Relaxed structures: Li3Sc3Ag3Al2Ga

Biaxial strain was applied to Li3Sc3Ag3Al2Ga in the (001) plane. Positive strain is tensile. The atoms and the rest of the lattice relaxed, so that the only stress is the imposed one.

Li3Sc3Ag3Al2Ga (Imm2), relaxed in r2SCAN+D3(BJ)-ATM:
{"group": "Imm2", "cell": {"a": 4.533, "b": 13.602, "c": 6.412}, "sites": [["Ag", "2a", 0, 0, 0.5045], ["Ag", "4d", 0, 0.3316, 0.4978], ["Al", "4d", 0, 0.1668, 0.7501], ["Ga", "2b", 0, 0.5, 0.7494], ["Li", "2a", 0, 0, 0.0039], ["Li", "4d", 0, 0.335, 0.998], ["Sc", "2b", 0, 0.5, 0.2524], ["Sc", "4d", 0, 0.1659, 0.249]]}

Li3Sc3Ag3Al2Ga (Imm2), -1% biaxial strain in the (001) plane, relaxed in r2SCAN:
{"group": "Imm2", "cell": {"a": 4.509, "b": 13.53, "c": 6.515}, "sites": [["Ag", "2a", 0, 0, 0.5047], ["Ag", "4d", 0, 0.3314, 0.4977], ["Al", "4d", 0, 0.1668, 0.7502], ["Ga", "2b", 0, 0.5, 0.7492], ["Li", "2a", 0, 0, 0.0036], ["Li", "4d", 0, 0.335, 0.9982], ["Sc", "2b", 0, 0.5, 0.2525], ["Sc", "4d", 0, 0.1656, 0.2489]]}

Li3Sc3Ag3Al2Ga (Imm2), -1% biaxial strain in the (001) plane, relaxed in PBEsol:
{"group": "Imm2", "cell": {"a": 4.476, "b": 13.432, "c": 6.468}, "sites": [["Ag", "2a", 0, 0, 0.4962], ["Ag", "4d", 0, 0.3318, 0.5019], ["Al", "4d", 0, 0.1668, 0.2498], ["Ga", "2b", 0, 0.5, 0.2507], ["Li", "2a", 0, 0, 0.996], ["Li", "4d", 0, 0.3351, 0.002], ["Sc", "2b", 0, 0.5, 0.7478], ["Sc", "4d", 0, 0.1658, 0.7509]]}

Li3Sc3Ag3Al2Ga (Imm2), -1% biaxial strain in the (001) plane, relaxed in r2SCAN+D3(BJ)-ATM:
{"group": "Imm2", "cell": {"a": 4.487, "b": 13.466, "c": 6.484}, "sites": [["Ag", "2a", 0, 0, 0.4954], ["Ag", "4d", 0, 0.3315, 0.5023], ["Al", "4d", 0, 0.1669, 0.2498], ["Ga", "2b", 0, 0.5, 0.2508], ["Li", "2a", 0, 0, 0.9964], ["Li", "4d", 0, 0.335, 0.0018], ["Sc", "2b", 0, 0.5, 0.7475], ["Sc", "4d", 0, 0.1656, 0.7511]]}

Li3Sc3Ag3Al2Ga (Imm2), -0.5% biaxial strain in the (001) plane, relaxed in r2SCAN:
{"group": "Imm2", "cell": {"a": 4.532, "b": 13.599, "c": 6.478}, "sites": [["Ag", "2a", 0, 0, 0.4954], ["Ag", "4d", 0, 0.3315, 0.5023], ["Al", "4d", 0, 0.1668, 0.2499], ["Ga", "2b", 0, 0.5, 0.2507], ["Li", "2a", 0, 0, 0.9962], ["Li", "4d", 0, 0.335, 0.0019], ["Sc", "2b", 0, 0.5, 0.7475], ["Sc", "4d", 0, 0.1658, 0.7511]]}

Li3Sc3Ag3Al2Ga (Imm2), -0.5% biaxial strain in the (001) plane, relaxed in PBEsol:
{"group": "Imm2", "cell": {"a": 4.499, "b": 13.499, "c": 6.431}, "sites": [["Ag", "2a", 0, 0, 0.5038], ["Ag", "4d", 0, 0.3318, 0.4981], ["Al", "4d", 0, 0.1668, 0.7501], ["Ga", "2b", 0, 0.5, 0.7494], ["Li", "2a", 0, 0, 0.0042], ["Li", "4d", 0, 0.3351, 0.9979], ["Sc", "2b", 0, 0.5, 0.2522], ["Sc", "4d", 0, 0.1659, 0.2491]]}

Li3Sc3Ag3Al2Ga (Imm2), -0.5% biaxial strain in the (001) plane, relaxed in r2SCAN+D3(BJ)-ATM:
{"group": "Imm2", "cell": {"a": 4.51, "b": 13.534, "c": 6.447}, "sites": [["Ag", "2a", 0, 0, 0.5045], ["Ag", "4d", 0, 0.3315, 0.4978], ["Al", "4d", 0, 0.1668, 0.7501], ["Ga", "2b", 0, 0.5, 0.7493], ["Li", "2a", 0, 0, 0.0038], ["Li", "4d", 0, 0.335, 0.9981], ["Sc", "2b", 0, 0.5, 0.2524], ["Sc", "4d", 0, 0.1657, 0.249]]}

Li3Sc3Ag3Al2Ga (Imm2), +0.5% biaxial strain in the (001) plane, relaxed in r2SCAN:
{"group": "Imm2", "cell": {"a": 4.577, "b": 13.735, "c": 6.409}, "sites": [["Ag", "2a", 0, 0, 0.4954], ["Ag", "4d", 0, 0.3315, 0.5023], ["Al", "4d", 0, 0.1668, 0.2499], ["Ga", "2b", 0, 0.5, 0.2505], ["Li", "2a", 0, 0, 0.9959], ["Li", "4d", 0, 0.3351, 0.002], ["Sc", "2b", 0, 0.5, 0.7476], ["Sc", "4d", 0, 0.166, 0.751]]}

Li3Sc3Ag3Al2Ga (Imm2), +0.5% biaxial strain in the (001) plane, relaxed in PBEsol:
{"group": "Imm2", "cell": {"a": 4.544, "b": 13.635, "c": 6.361}, "sites": [["Ag", "2a", 0, 0, 0.5037], ["Ag", "4d", 0, 0.3319, 0.4982], ["Al", "4d", 0, 0.1667, 0.7501], ["Ga", "2b", 0, 0.5, 0.7495], ["Li", "2a", 0, 0, 0.0044], ["Li", "4d", 0, 0.3352, 0.9978], ["Sc", "2b", 0, 0.5, 0.2521], ["Sc", "4d", 0, 0.1661, 0.2491]]}

Li3Sc3Ag3Al2Ga (Imm2), +0.5% biaxial strain in the (001) plane, relaxed in r2SCAN+D3(BJ)-ATM:
{"group": "Imm2", "cell": {"a": 4.555, "b": 13.67, "c": 6.378}, "sites": [["Ag", "2a", 0, 0, 0.4955], ["Ag", "4d", 0, 0.3316, 0.5022], ["Al", "4d", 0, 0.1668, 0.2499], ["Ga", "2b", 0, 0.5, 0.2505], ["Li", "2a", 0, 0, 0.9959], ["Li", "4d", 0, 0.3351, 0.002], ["Sc", "2b", 0, 0.5, 0.7476], ["Sc", "4d", 0, 0.166, 0.751]]}

Li3Sc3Ag3Al2Ga (Imm2), +1% biaxial strain in the (001) plane, relaxed in r2SCAN:
{"group": "Imm2", "cell": {"a": 4.6, "b": 13.804, "c": 6.376}, "sites": [["Ag", "2a", 0, 0, 0.4954], ["Ag", "4d", 0, 0.3316, 0.5023], ["Al", "4d", 0, 0.1667, 0.25], ["Ga", "2b", 0, 0.5, 0.2505], ["Li", "2a", 0, 0, 0.9957], ["Li", "4d", 0, 0.3351, 0.0021], ["Sc", "2b", 0, 0.5, 0.7476], ["Sc", "4d", 0, 0.1661, 0.751]]}

Li3Sc3Ag3Al2Ga (Imm2), +1% biaxial strain in the (001) plane, relaxed in PBEsol:
{"group": "Imm2", "cell": {"a": 4.567, "b": 13.703, "c": 6.329}, "sites": [["Ag", "2a", 0, 0, 0.5037], ["Ag", "4d", 0, 0.3319, 0.4982], ["Al", "4d", 0, 0.1667, 0.7501], ["Ga", "2b", 0, 0.5, 0.7496], ["Li", "2a", 0, 0, 0.0046], ["Li", "4d", 0, 0.3352, 0.9977], ["Sc", "2b", 0, 0.5, 0.2521], ["Sc", "4d", 0, 0.1662, 0.2491]]}

Li3Sc3Ag3Al2Ga (Imm2), +1% biaxial strain in the (001) plane, relaxed in r2SCAN+D3(BJ)-ATM:
{"group": "Imm2", "cell": {"a": 4.578, "b": 13.738, "c": 6.346}, "sites": [["Ag", "2a", 0, 0, 0.5045], ["Ag", "4d", 0, 0.3316, 0.4978], ["Al", "4d", 0, 0.1667, 0.75], ["Ga", "2b", 0, 0.5, 0.7496], ["Li", "2a", 0, 0, 0.0042], ["Li", "4d", 0, 0.3351, 0.9979], ["Sc", "2b", 0, 0.5, 0.2524], ["Sc", "4d", 0, 0.1661, 0.249]]}

Li3Sc3Ag3Al2Ga (Imm2), +1% biaxial strain in the (001) plane, other dimensions held, relaxed in r2SCAN:
{"group": "Imm2", "cell": {"a": 4.6, "b": 13.804, "c": 6.443}, "sites": [["Ag", "2a", 0, 0, 0.4953], ["Ag", "4d", 0, 0.3315, 0.5024], ["Al", "4d", 0, 0.1667, 0.2499], ["Ga", "2b", 0, 0.5, 0.2506], ["Li", "2a", 0, 0, 0.9958], ["Li", "4d", 0, 0.3351, 0.0021], ["Sc", "2b", 0, 0.5, 0.7475], ["Sc", "4d", 0, 0.1661, 0.7511]]}

Li3Sc3Ag3Al2Ga (Imm2), +1% biaxial strain in the (001) plane, other dimensions held, relaxed in PBEsol:
{"group": "Imm2", "cell": {"a": 4.567, "b": 13.703, "c": 6.396}, "sites": [["Ag", "2a", 0, 0, 0.4962], ["Ag", "4d", 0, 0.3318, 0.5019], ["Al", "4d", 0, 0.1667, 0.2499], ["Ga", "2b", 0, 0.5, 0.2505], ["Li", "2a", 0, 0, 0.9955], ["Li", "4d", 0, 0.3352, 0.0022], ["Sc", "2b", 0, 0.5, 0.7478], ["Sc", "4d", 0, 0.1662, 0.7509]]}

Li3Sc3Ag3Al2Ga (Imm2), +1% biaxial strain in the (001) plane, other dimensions held, relaxed in r2SCAN+D3(BJ)-ATM:
{"group": "Imm2", "cell": {"a": 4.578, "b": 13.738, "c": 6.412}, "sites": [["Ag", "2a", 0, 0, 0.4954], ["Ag", "4d", 0, 0.3316, 0.5023], ["Al", "4d", 0, 0.1668, 0.2499], ["Ga", "2b", 0, 0.5, 0.2505], ["Li", "2a", 0, 0, 0.9959], ["Li", "4d", 0, 0.3351, 0.0021], ["Sc", "2b", 0, 0.5, 0.7476], ["Sc", "4d", 0, 0.166, 0.751]]}
